Computed properties of Mg2Nb2IBr7 (Cm)

This crystal was built from MgVI4 (P2/m) by replacing 87.5% of the I by Br in an ordered pattern, then replacing V by Nb.

Our DFT code relaxed the cell in r2SCAN+D3(BJ), with our DFT code's soft PAW datasets, plane waves to 500 eV, Gaussian smearing of 0.1 eV. A copy was also relaxed with rVV10 (our DFT code), the hybrid HSE06+D3(BJ) (our DFT code) and BEEF-vdW (VASP).

Computing times, on virtual CPUs of a shared AMD EPYC server
Method | k-points | One run
r2SCAN+D3(BJ) (our DFT code) | 5×5×5 | 2.7 min on 1 CPU
rVV10 (our DFT code) | 5×5×5 | 96 s on 1 CPU
BEEF-vdW (VASP) | 5×5×5 | not given
r2SCAN (our DFT code) | 5×5×5 | 93 s on 1 CPU
HISS (our DFT code) | 3×3×3 | 2.2 min on 2 CPUs
HSE06+D3(BJ) (our DFT code) | 5×5×5 | 2.1 min on 6 CPUs
PBEsol+DMFT (w2dynamics) | 6×6×6 | not given
One run is the wall time to compute the 12-atom cell from scratch, at fixed geometry with those k-points, plus any analysis of its bands, orbitals and charges, which differs between methods. DMFT's k-points and times are for primitive cells, which can have fewer atoms, and one run covers its bands and all the iterations of its loop.

The formation energy's elemental references include the Br2 molecule and the I2 molecule. HSE06+D3(BJ) (our DFT code): In tests on layered crystals, this functional made a layer's own lattice about 1% too small, and put the layers about 3% too close. BEEF-vdW is a GGA with nonlocal correlation for dispersion forces, fitted with surface chemistry in mind. The density of states is a broadened average over interpolated bands, and can be 20% or more from the value at the Fermi level itself.

The crystal is monoclinic, Cm (No. 8), with a = 13.018 Å, b = 7.252 Å, c = 9.259 Å, β = 132.9°. Its sites are Mg 2a (0.0079, 0, 0.020), 2a (0.4915, 0, 0.983); Nb 4b (0.2481, 0.308, 0.499); Br 2a (0.4303, 0, 0.646), 2a (0.5220, 0, 0.315), 2a (0.0624, 0, 0.350), 4b (0.3020, 0.260, 0.837), 4b (0.1977, 0.260, 0.166); I 2a (0.9903, 0, 0.684).

Property | Method and value
Formation energy (eV/atom) | r2SCAN+D3(BJ) gives −1.301, rVV10 gives −1.217, HSE06+D3(BJ) gives −1.259
Volume per atom (Å³) | r2SCAN+D3(BJ) gives 26.70, rVV10 gives 27.30, HSE06+D3(BJ) gives 25.11, BEEF-vdW gives 29.39
Density of states within 0.4 eV of E_F (states/eV per atom) | r2SCAN+D3(BJ) gives 0.42, rVV10 gives 0.45, BEEF-vdW gives 0.45

It has no band gap in r2SCAN+D3(BJ), and the states at the Fermi level are mainly Nb d. Dynamical mean-field theory (PBEsol+DMFT in w2dynamics; U = 3.1 eV and J = 0.48 eV on Nb d; a static U of 3 eV on Br p and 3 eV on I p) describes the paramagnet at 600 K. Such results depend on U and J, and a gap is typically 0.6 eV off. The paramagnet is an insulator, whose states are 86% Nb d just below the gap and 88% just above. It has a gap of about 0.8 eV and unscreened d moments of up to 1.2 μB.